Monoclinic Cu2Sc2S3Te from first principles

Cu2Sc2S3Te was modelled from Cu2In2S3Te (C2) by replacing In by Sc.

The geometry is from r2SCAN (our DFT code, 500 eV cutoff) under symmetry constraints. Single-point runs followed with the hybrid HSE06 (VASP). Values from PBEsol (our DFT code) follow a separate relaxation.

Computing times, on virtual CPUs of a shared AMD EPYC server
Method | k-points | One run
r2SCAN (our DFT code) | 5×5×5 | 71 s on 1 CPU
PBEsol (our DFT code) | 5×5×5 | 42 s on 1 CPU
r2SCAN+SOC (our DFT code) | 5×5×5 | 1.8 min on 2 CPUs
HISS (our DFT code) | 4×4×4 | 89 s on 2 CPUs
HSE06 (VASP) | 4×4×4 | not given
One run is the wall time to compute the 8-atom cell from scratch, at fixed geometry with those k-points, plus any analysis of its bands, orbitals and charges, which differs between methods. Semilocal runs correct the energies, forces and stresses of HISS (our DFT code) and HSE06 (VASP) for a coarse k-mesh, and a single run's time leaves them out.

An atom moved by 1.0 Å as the cell relaxed, so its bonds may not be those that it was built with. The cell's proportions changed by 48% as it relaxed. Spin-orbit coupling is left out of the properties listed below, though the crystal holds Te. The formation energy's elemental references include the S8 molecule. The HSE06 k-mesh is coarse, which can put its gap about 0.05 eV off.

data_Cu2Sc2S3Te
_symmetry_space_group_name_H-M 'C2'
_symmetry_Int_Tables_number 5
_cell_length_a 13.039
_cell_length_b 6.19
_cell_length_c 4.119
_cell_angle_alpha 90
_cell_angle_beta 107.67
_cell_angle_gamma 90
loop_
_atom_site_label
_atom_site_fract_x
_atom_site_fract_y
_atom_site_fract_z
S1 0 0.8296 0.5
S2 0.233 0.7162 0.2245
Cu1 0.364 0.5005 0.1127
Sc1 0.363 0.0444 0.3722
Te1 0 0.3066 0

At 0 K, r2SCAN finds no imaginary vibration at the zone centre.

Band gap (eV): r2SCAN gives 0.75, HSE06 gives 1.30, PBEsol gives 0.43
Formation energy (eV/atom): r2SCAN gives −1.282, PBEsol gives −1.129
Volume per atom (Å³): r2SCAN gives 19.80, PBEsol gives 19.03
Bulk modulus (GPa): PBEsol gives 77
Harmonic-mean electron mass (m_e): r2SCAN gives 0.577, HSE06 gives 0.483, PBEsol gives 0.559

In r2SCAN the gap is indirect; the valence edge is mainly S p, Te p and Cu d; the conduction edge is mainly Sc d. The hybrid HISS in our DFT code disagrees on the band gap, giving 1.66 eV.